Relaxed structures: Sn4SSe3

The S and Se atoms of Sn4SSe3 were arranged in different patterns on the sites that they share. All patterns used one cell of 16 atoms with 8 of these sites, and the atoms and the lattice relaxed.

Sn4SSe3 (Pm), relaxed in rVV10 (doubtful: the k-mesh, or the interpolation on it, may be too coarse):
{"group": "Pm", "cell": {"a": 4.27, "b": 4.251, "c": 12.258, "beta": 90.4}, "sites": [["S", "1b", 0.7755, 0.5, 0.3691], ["Se", "1a", 0.2456, 0, 0.6199], ["Se", "1a", 0.2559, 0, 0.1232], ["Se", "1b", 0.751, 0.5, 0.8699], ["Sn", "1a", 0.2292, 0, 0.3772], ["Sn", "1a", 0.2457, 0, 0.8785], ["Sn", "1b", 0.7438, 0.5, 0.6261], ["Sn", "1b", 0.7533, 0.5, 0.1361]]}

Sn4SSe3 (Cm), relaxed in rVV10 (doubtful: the k-mesh, or the interpolation on it, may be too coarse):
{"group": "Cm", "cell": {"a": 8.539, "b": 8.507, "c": 12.985, "beta": 109.16}, "sites": [["S", "2a", 0.0413, 0, 0.3663], ["S", "2a", 0.3209, 0.5, 0.8691], ["Se", "2a", 0.055, 0.5, 0.371], ["Se", "2a", 0.3088, 0, 0.8673], ["Se", "4b", 0.1787, 0.2493, 0.1206], ["Se", "4b", 0.4356, 0.2505, 0.6206], ["Sn", "2a", 0.1872, 0, 0.6233], ["Sn", "2a", 0.1945, 0.5, 0.6385], ["Sn", "2a", 0.4341, 0, 0.129], ["Sn", "2a", 0.4349, 0.5, 0.1338], ["Sn", "4b", 0.0546, 0.2434, 0.8774], ["Sn", "4b", 0.3162, 0.2561, 0.3774]]}

Sn4SSe3 (P-1), relaxed in rVV10 (doubtful: the k-mesh, or the interpolation on it, may be too coarse):
{"group": "P-1", "cell": {"a": 6.026, "b": 6.026, "c": 12.938, "alpha": 103.22, "beta": 103.37, "gamma": 90.24}, "sites": [["S", "2i", 0.0483, 0.8291, 0.1239], ["Se", "2i", 0.1854, 0.4368, 0.3718], ["Se", "2i", 0.3115, 0.0611, 0.6238], ["Se", "2i", 0.4399, 0.684, 0.8758], ["Sn", "2i", 0.0591, 0.2984, 0.1186], ["Sn", "2i", 0.1829, 0.9365, 0.3682], ["Sn", "2i", 0.3131, 0.5595, 0.6235], ["Sn", "2i", 0.4243, 0.1856, 0.8736]]}

Sn4SSe3 (Cc), relaxed in rVV10 (doubtful: the k-mesh, or the interpolation on it, may be too coarse):
{"group": "Cc", "cell": {"a": 8.505, "b": 24.447, "c": 6.027, "beta": 134.86}, "sites": [["S", "4a", 0.2329, 0.0618, 0.7173], ["Se", "4a", 0.2442, 0.4379, 0.2384], ["Se", "4a", 0.2458, 0.186, 0.2402], ["Se", "4a", 0.2462, 0.3118, 0.7409], ["Sn", "4a", 0.2486, 0.0593, 0.2597], ["Sn", "4a", 0.2493, 0.3117, 0.2473], ["Sn", "4a", 0.25, 0.1842, 0.7484], ["Sn", "4a", 0.2614, 0.4369, 0.7596]]}
